AgCoAl3 (P2/m)

This crystal was built from AgCuAl3 (P2/m; itself made from Cu2Al3 by substitution) by replacing Cu by Co.

How was it computed?
Structure relaxed by PBEsol in the program VASP. Relaxed separately: the machine-learned potential MACE-MPA-0.

Computing times, on virtual CPUs of a shared server
Method | k-points | One run
PBEsol (VASP) | 6×8×4 | 4.6 min on 1 CPU
r2SCAN (VASP) | 6×8×4 | 11 min on 2 CPUs
MACE-MPA-0 | n/a | under 1 s on 1 CPU
One run is the wall time to compute the 10-atom cell from scratch, at fixed geometry with those k-points, plus any analysis of its bands, orbitals and charges, which differs between methods.

The density of states is a broadened average over interpolated bands, and can be 20% or more from the value at the Fermi level itself. The properties listed below are for a state with no moment on Co.

What does the calculation predict?
Property | Method and value
Formation energy (eV/atom) | PBEsol gives −0.314, MACE-MPA-0 gives −0.291
Volume per atom (Å³) | PBEsol gives 14.95, MACE-MPA-0 gives 15.34
Bulk modulus (GPa) | MACE-MPA-0 gives 119
Density of states at E_F (states/eV per atom) | PBEsol gives 0.37

It has no band gap in PBEsol, and the states at the Fermi level are mainly Co d. The force field EAM has no result, as it relaxes the parent to another structure.

What is known of its stability?
At 0 K, MACE-MPA-0 finds no imaginary vibration in a supercell of 40 atoms.

Where are the atoms?
{"space_group": "P2/m (No. 10)", "abc_angstrom": [5.041, 4.084, 7.465], "angles": [90, 103.37, 90], "sites": [["Al", "1a", 0, 0, 0], ["Al", "2m", 0.2633, 0, 0.7274], ["Al", "2n", 0.3902, 0.5, 0.1438], ["Al", "1f", 0, 0.5, 0.5], ["Co", "2n", 0.0913, 0.5, 0.834], ["Ag", "2m", 0.2703, 0, 0.3567]]}